Relaxed structures: YRhPt

One point defect at a time was put into YRhPt: Pt-on-Y antisite; Pt vacancy; Y-on-Pt antisite. The perfect cell has 36 atoms. Its lattice was held, and the atoms relaxed.

A neutral Pt-on-Y antisite in YRhPt (Imma), 36-atom cell, relaxed in r2SCAN:
36
Lattice="5.3407 0 7.5809 5.3407 0 -7.5809 2.6703 8.0397 3.7905" pbc="T T T"
Y 5.608 1.34 -4.932
Pt 2.679 0.006 -3.789
Pt 8.006 2.73 -3.763
Y 5.279 3.992 -2.862
Rh 4.025 1.34 -1.906
Rh 6.679 1.34 -1.93
Rh 9.306 1.34 -1.919
Rh 6.667 6.685 -1.893
Y 8.025 4.001 -0.978
Pt 5.416 0.004 -0.017
Pt 10.588 0.008 -0.036
Pt 5.416 2.676 -0.017
Pt 10.588 2.672 -0.036
Pt 5.347 5.351 0
Pt 10.676 7.989 0.028
Y 7.95 6.727 0.929
Y 8.001 1.34 1.021
Pt 2.753 1.34 1.121
Rh 1.332 4.012 1.892
Rh 4.023 4.019 1.903
Rh 6.68 4.041 1.905
Rh 9.337 4.034 1.897
Y 5.116 1.34 2.726
Y 10.695 6.718 2.813
Y 5.318 7.078 3.083
Pt 8.019 2.674 3.792
Pt 2.669 5.391 3.767
Pt 8.017 5.369 3.79
Y 5.404 4.08 4.678
Rh 6.595 1.34 5.62
Rh 4.003 6.707 5.682
Rh 6.693 6.7 5.694
Rh 9.35 6.678 5.696
Y 7.988 3.641 6.873
Pt 5.339 5.329 7.558
Y 8.074 6.639 8.468

A neutral Pt-on-Y antisite in YRhPt (Imma), 36-atom cell, relaxed in PBEsol (doubtful: it relaxed to a cell whose proportions differ from the given one's by over 8%):
36
Lattice="5.3034 0 7.5264 5.3034 0 -7.5264 2.6517 7.9827 3.7632" pbc="T T T"
Y 5.537 1.33 -4.879
Pt 2.665 0.009 -3.762
Pt 7.946 2.693 -3.752
Y 5.258 3.965 -2.84
Rh 3.981 1.33 -1.869
Rh 6.629 1.33 -1.908
Rh 9.249 1.33 -1.903
Rh 6.621 6.638 -1.881
Y 7.967 3.971 -0.963
Pt 5.361 0.002 -0.009
Pt 10.538 0.006 -0.03
Pt 5.361 2.659 -0.009
Pt 10.538 2.655 -0.03
Pt 5.312 5.321 0.011
Pt 10.598 7.951 0.011
Y 7.91 6.679 0.924
Y 7.946 1.33 1.001
Pt 2.72 1.33 1.063
Rh 1.326 3.98 1.87
Rh 3.987 3.987 1.885
Rh 6.631 4.012 1.899
Rh 9.272 4.006 1.883
Y 5.094 1.33 2.707
Y 10.619 6.672 2.8
Y 5.287 6.959 3.026
Pt 2.648 5.342 3.746
Pt 7.969 2.652 3.764
Pt 7.964 5.322 3.775
Y 5.352 4.031 4.654
Rh 6.573 1.33 5.601
Rh 3.978 6.664 5.633
Rh 6.638 6.657 5.649
Rh 9.282 6.632 5.662
Y 7.939 3.684 6.789
Pt 5.299 5.302 7.51
Y 8.003 6.612 8.418

A neutral Pt vacancy in YRhPt (Imma), 36-atom cell, relaxed in r2SCAN:
35
Lattice="5.3407 0 7.5809 5.3407 0 -7.5809 2.6703 8.0397 3.7905" pbc="T T T"
Y 5.34 1.331 -4.702
Pt 7.956 5.368 -3.785
Y 5.34 4.022 -2.838
Rh 4.006 1.337 -1.889
Rh 6.68 1.316 -1.894
Rh 6.671 6.776 -1.864
Y 8.01 4.032 -0.952
Pt 5.335 0.003 0.015
Pt 5.341 2.68 0
Pt 10.673 5.29 -0.007
Pt 5.346 5.356 -0.015
Y 8.01 6.7 0.935
Y 2.671 1.328 0.952
Y 8.016 1.357 0.954
Rh 9.382 3.948 1.827
Rh 4.001 4.043 1.894
Rh 6.675 4.023 1.889
Rh 11.981 3.992 1.851
Y 5.342 1.338 2.838
Y 5.342 6.699 2.856
Y 10.682 6.739 2.882
Pt 8.077 5.349 3.728
Pt 2.67 2.68 3.79
Pt 8.011 2.68 3.79
Pt 7.945 0.01 3.853
Y 5.342 4.029 4.702
Rh 4.041 1.368 5.73
Rh 6.681 6.624 5.654
Rh 4.005 6.7 5.686
Rh 9.346 6.7 5.686
Rh 6.64 1.412 5.754
Y 8.006 4.003 6.627
Pt 5.349 0.069 7.588
Pt 5.396 8.031 7.575
Y 8.01 6.661 8.49

A neutral Pt vacancy in YRhPt (Imma), 36-atom cell, relaxed in PBEsol (doubtful: it relaxed to a cell whose proportions differ from the given one's by over 8%):
35
Lattice="5.3034 0 7.5264 5.3034 0 -7.5264 2.6517 7.9827 3.7632" pbc="T T T"
Y 5.302 1.326 -4.669
Pt 7.905 5.332 -3.76
Y 5.303 3.994 -2.814
Rh 3.976 1.33 -1.874
Rh 6.633 1.311 -1.881
Rh 6.625 6.722 -1.853
Y 7.954 4.004 -0.943
Pt 5.299 0.002 0.011
Pt 5.303 2.661 0
Pt 5.307 5.32 -0.011
Pt 10.6 5.256 -0.006
Y 2.652 1.318 0.943
Y 7.96 1.341 0.943
Y 7.953 6.656 0.928
Rh 9.315 3.925 1.819
Rh 11.901 3.964 1.84
Rh 3.973 4.011 1.881
Rh 6.631 3.992 1.874
Y 5.304 1.328 2.814
Y 5.306 6.649 2.835
Y 10.606 6.68 2.854
Pt 8.016 5.311 3.707
Pt 7.895 0.01 3.82
Pt 2.652 2.661 3.763
Pt 7.955 2.661 3.763
Y 5.304 3.996 4.669
Rh 6.633 6.583 5.616
Rh 3.978 6.652 5.645
Rh 9.281 6.652 5.645
Rh 4.009 1.358 5.687
Rh 6.595 1.397 5.707
Y 7.951 3.981 6.583
Pt 5.31 0.066 7.533
Pt 5.354 7.973 7.523
Y 7.956 6.624 8.436

A neutral Y-on-Pt antisite in YRhPt (Imma), 36-atom cell, relaxed in r2SCAN:
36
Lattice="5.3407 0 7.5809 5.3407 0 -7.5809 2.6703 8.0397 3.7905" pbc="T T T"
Y 5.337 1.226 -4.613
Pt 7.994 5.333 -3.767
Pt 8.006 8.003 -3.765
Y 5.336 3.999 -2.939
Rh 4.015 1.342 -1.898
Rh 6.673 1.322 -1.901
Rh 9.307 1.374 -1.872
Rh 6.66 6.701 -1.887
Y 7.872 4.059 -1.001
Pt 5.341 2.68 0
Pt 5.333 5.362 0.007
Pt 5.325 8.031 0.028
Y 2.809 1.301 1.001
Y 7.879 1.292 1.009
Y 8.014 6.64 0.965
Rh 1.374 3.985 1.872
Rh 4.008 4.038 1.901
Rh 6.666 4.018 1.898
Rh 9.312 3.97 1.864
Y 5.338 6.759 2.825
Y 5.346 1.361 2.939
Y 10.687 6.719 2.853
Pt 2.687 0.027 3.767
Pt 2.67 2.68 3.79
Pt 8.011 2.68 3.79
Pt 8.027 5.368 3.762
Pt 8.018 8.038 3.783
Y 5.344 4.134 4.613
Rh 6.709 1.39 5.717
Rh 4.005 6.7 5.686
Rh 6.692 6.698 5.677
Rh 9.346 6.7 5.686
Y 8.143 4.068 6.572
Y 5.341 2.68 7.581
Pt 5.345 5.397 7.555
Y 8.006 6.681 8.518

A neutral Y-on-Pt antisite in YRhPt (Imma), 36-atom cell, relaxed in PBEsol (doubtful: it relaxed to a cell whose proportions differ from the given one's by over 8%):
36
Lattice="5.3034 0 7.5264 5.3034 0 -7.5264 2.6517 7.9827 3.7632" pbc="T T T"
Y 5.301 1.229 -4.583
Pt 7.953 7.941 -3.75
Pt 7.942 5.292 -3.736
Y 5.3 3.977 -2.905
Rh 3.985 1.334 -1.883
Rh 6.63 1.315 -1.883
Rh 9.249 1.356 -1.865
Rh 6.617 6.659 -1.875
Y 7.824 4.03 -0.988
Pt 5.303 2.661 0
Pt 5.298 5.324 0.007
Pt 5.291 7.976 0.024
Y 2.783 1.291 0.988
Y 7.831 1.282 0.998
Y 7.956 6.603 0.958
Rh 1.358 3.966 1.865
Rh 3.977 4.007 1.883
Rh 6.622 3.987 1.883
Rh 9.252 3.953 1.857
Y 5.302 6.702 2.805
Y 10.611 6.669 2.832
Y 5.307 1.345 2.905
Pt 2.665 0.029 3.736
Pt 7.967 5.328 3.739
Pt 2.652 2.661 3.763
Pt 7.955 2.661 3.763
Pt 7.96 7.981 3.757
Y 5.306 4.093 4.583
Rh 6.642 6.645 5.638
Rh 3.978 6.652 5.645
Rh 9.281 6.652 5.645
Rh 6.658 1.369 5.669
Y 8.079 4.04 6.528
Y 5.303 2.661 7.526
Pt 5.306 5.363 7.514
Y 7.951 6.635 8.458
